Computed properties of Ca3VO4 (Cmmm)

This crystal was built from Mg3VO4 (Cmmm) by replacing Mg by Ca.

How was it computed?
The geometry is from HSE06 (our DFT code, 420 eV cutoff) under symmetry constraints. Values from r2SCAN (our DFT code) and PBEsol+U (VASP; U = 3.1 eV on V d) follow a separate relaxation.

Computing times, on virtual CPUs of a shared AMD EPYC server
Method | k-points | One run
HSE06 (our DFT code) | 3×3×5 | 72 s on 1 CPU
r2SCAN (our DFT code) | 7×7×12 | 1.7 min on 1 CPU
PBEsol+U (VASP) | 7×7×12 | not given
MS2 (VASP) | 7×7×12 | not given
r2SCAN-L (VASP) | 7×7×12 | not given
HISS (our DFT code) | 3×3×5 | 1.7 min on 1 CPU
PBEsol+DMFT (w2dynamics) | 10×6×6 | not given
One run is the wall time to compute the 8-atom cell from scratch, at fixed geometry with those k-points, plus any analysis of its bands, orbitals and charges, which differs between methods. Semilocal runs correct the energies, forces and stresses of HSE06 (our DFT code) and HISS (our DFT code) for a coarse k-mesh, and a single run's time leaves them out. DMFT's k-points and times are for primitive cells, which can have fewer atoms, and one run covers its bands and all the iterations of its loop.

The HSE06 k-mesh is coarse, which can put its gap about 0.05 eV off. Bulk Ca3VO4 was computed with parallel spins. At its relaxed geometry under PBEsol, the lower of two antiparallel starts ends about 155 meV per magnetic atom lower, so the moment, gap and stability given are not the ground state's.

Where are the atoms?
The crystal is orthorhombic (Cmmm). Its primitive cell in extended XYZ format, in Å:
8
Lattice="3.2815 -4.6609 0 3.2815 4.6609 0 0 0 3.3237" pbc="T T T"
O 1.731 0 1.662
O 4.832 0 1.662
O 3.281 -2.279 0
O 3.281 2.279 0
Ca 0 0 0
Ca 1.641 2.33 1.662
Ca 1.641 -2.33 1.662
V 3.281 0 0

Ca has 6 O at 2.33 to 2.40 Å; V has 6 O at 2.27 to 2.28 Å.

What is known of its stability?
At 0 K, HSE06 finds no imaginary vibration at the zone centre.

What does the calculation predict?
Property | Method and value
Band gap (eV) | HSE06 gives 2.40, r2SCAN gives 0.91, PBEsol+U gives 1.28
Formation energy (eV/atom) | HSE06 gives −2.830, r2SCAN gives −2.925
Spin moment per atom (μB) | HSE06 gives 0.38, r2SCAN gives 0.38, PBEsol+U gives 0.37
Volume per atom (Å³) | HSE06 gives 12.71, r2SCAN gives 12.66, PBEsol+U gives 12.54

The hybrid HISS in our DFT code disagrees on the band gap, giving 3.46 eV. PBEsol in our DFT code disagrees on the band gap, giving 0.00 eV. Dynamical mean-field theory (PBEsol+DMFT in w2dynamics; U = 5.8 eV and J = 0.64 eV on V d; a static U of 8 eV on O p) describes the paramagnet at 600 K. Such results depend on U and J, and a gap is typically 0.6 eV off. The paramagnet is an insulator, whose states are 88% V d just below the gap and 57% just above. It has a gap of about 3.3 eV and unscreened d moments of up to 2.9 μB.